Relaxed structures: ScAlP2

In ScAlP2 at 4 GPa, every P atom was replaced by As or Sb. Each began in the structure of ScAlP2, and the atoms and the lattice relaxed at 4 GPa within its symmetry.

ScAlAs2 (P3m1), at 4 GPa, relaxed in PBE (GPAW):
{"group": "P3m1", "cell": {"a": 4.083, "c": 6.834}, "sites": [["Al", "1a", 0, 0, 0.5041], ["As", "1a", 0, 0, 0.8606], ["As", "1c", "2/3", "1/3", 0.3909], ["Sc", "1c", "2/3", "1/3", 0.0044]]}

ScAlSb2 (P3m1), at 4 GPa, relaxed in PBE (GPAW):
{"group": "P3m1", "cell": {"a": 4.338, "c": 7.506}, "sites": [["Al", "1a", 0, 0, 0.5055], ["Sb", "1a", 0, 0, 0.8557], ["Sb", "1c", "2/3", "1/3", 0.3884], ["Sc", "1c", "2/3", "1/3", 0.0104]]}
